Sr3SeTe2 (P-3m1)

Sr3SeTe2 was built from Pb3SeTe2 (P-3m1; itself made from PbTe by substitution) by replacing Pb by Sr.

PBEsol: plane-wave DFT (our DFT code), gave the structure
HSE06: hybrid DFT (VASP), at the PBEsol geometry

Computing times, on virtual CPUs of a shared AMD EPYC server
Method | k-points | One run
PBEsol (our DFT code) | 7×7×2 | 13 s on 1 CPU
r2SCAN (our DFT code) | 7×7×2 | 31 s on 1 CPU
TASK (VASP) | 7×7×2 | not given
HSE06 (VASP) | 4×4×1 | not given
DD-PBE0 (VASP) | 4×4×1 | not given
One run is the wall time to compute the 6-atom cell from scratch, at fixed geometry with those k-points, plus any analysis of its bands, orbitals and charges, which differs between methods. One run of DD-PBE0 (VASP) leaves out the run for its permittivity.

Spin-orbit coupling is left out of the properties listed below, though the crystal holds Te. For the thermal conductivity, force constants were fitted to randomly displaced supercells, with k-meshes of their own, for the phonons' Boltzmann equation with three-phonon, four-phonon and isotope scattering. The crystal is perfect, ordered and at its 0 K volume, and conduction and scattering by electrons are left out. With r2SCAN or PBEsol, half of about 90 measured crystals came within a fifth and nine in ten within a factor of 2, not counting the softest and most anharmonic, for which no value is given. A random alloy can conduct several times less than an ordered one, and tens of times less if its masses differ widely. A learned potential lacks long-range dipole forces, and is typically 10 to 25% from DFT.

The crystal is trigonal (P-3m1). Its primitive cell in JSON:
{"lattice_angstrom": [[4.5688, 0.0, 0.0], [-2.2844, 3.9567, 0.0], [0.0, 0.0, 11.2321]], "species": ["Se", "Te", "Te", "Sr", "Sr", "Sr"], "fractional": [[0.0, 0.0, 0.0], [0.6667, 0.3333, 0.6732], [0.3333, 0.6667, 0.3268], [0.0, 0.0, 0.5], [0.6667, 0.3333, 0.1533], [0.3333, 0.6667, 0.8467]]}

Property | Method and value
Band gap (eV) | PBEsol gives 1.57, HSE06 gives 2.39
Formation energy (eV/atom) | PBEsol gives −1.843
Volume per atom (Å³) | PBEsol gives 33.84
Mean lattice thermal conductivity at 300 K (W/(m K)) | PBEsol gives 5.52

In PBEsol the gap is indirect; the valence edge is mainly Te p; the conduction edge is mainly Sr d. TASK in the program VASP disagrees on the band gap, giving 2.99 eV.

At 0 K, PBEsol finds no imaginary vibration at the zone centre.